Computed properties of Ti2CoNiGe2 (Pmc21)

This crystal was derived from ZrCoGe (Pnma) by making a 1 + 1 superlattice of Co and Ni (010) planes, then replacing Zr by Ti.

How was it computed?
Structure relaxed by r2SCAN in our DFT code. Relaxed separately: the hybrid HSE06 (our DFT code), PBEsol (our DFT code) and the machine-learned potential PET-OMat-S.

Computing times, on virtual CPUs of a shared AMD EPYC server
Method | k-points | One run
r2SCAN (our DFT code) | 9×5×5 | 2.1 min on 1 CPU
r2SCAN (VASP) | 9×5×5 | not given
PBEsol (our DFT code) | 9×5×5 | 82 s on 1 CPU
r2SCAN-L (VASP) | 9×5×5 | not given
r2SCAN+rVV10 (our DFT code) | 9×5×5 | 1.7 min on 1 CPU
HSE06 (our DFT code) | 9×5×5 | 86 s on 8 CPUs
HISS (our DFT code) | 9×5×5 | 94 s on 12 CPUs
PET-OMat-S | n/a | under 1 s on 1 CPU
One run is the wall time to compute the 12-atom cell from scratch, at fixed geometry with those k-points, plus any analysis of its bands, orbitals and charges, which differs between methods.

The properties listed below are for a state with no moment on Co or Ni. HSE06 tends to make a metal's bands too wide and its moments too large, so a GGA is often nearer to measurement. The density of states is a broadened average over interpolated bands, and can be 20% or more from the value at the Fermi level itself.

Where are the atoms?
The crystal is orthorhombic (Pmc21). Its primitive cell in POSCAR format:
Ti2CoNiGe2
1.0
0 0 -3.7305
0 -6.2295 0
-7.0392 0 0
Ni Co Ge Ti
2 2 4 4
Direct
0.75 0.1399 0.564
0.75 0.6399 0.936
0.25 0.8665 0.4384
0.25 0.3665 0.0616
0.75 0.2582 0.8875
0.25 0.7395 0.1187
0.25 0.2395 0.3813
0.75 0.7582 0.6125
0.75 0.5199 0.3053
0.25 0.4759 0.6919
0.25 0.9759 0.8081
0.75 0.0199 0.1947

What does the calculation predict?
Property | Method and value
Formation energy (eV/atom) | r2SCAN gives −0.627, HSE06 gives −0.577, PBEsol gives −0.711, PET-OMat-S gives −0.635
Volume per atom (Å³) | r2SCAN gives 13.63, HSE06 gives 13.50, PBEsol gives 13.42, PET-OMat-S gives 13.93
Bulk modulus (GPa) | PET-OMat-S gives 155
Density of states within 0.4 eV of E_F (states/eV per atom) | r2SCAN gives 0.68, HSE06 gives 0.44, PBEsol gives 0.74

It has no band gap in r2SCAN, and the states at the Fermi level are mainly Ti d and Co d. It has none in HSE06 or HISS either.

What is known of its stability?
At 0 K, PET-OMat-S finds no imaginary vibration in a supercell of 48 atoms.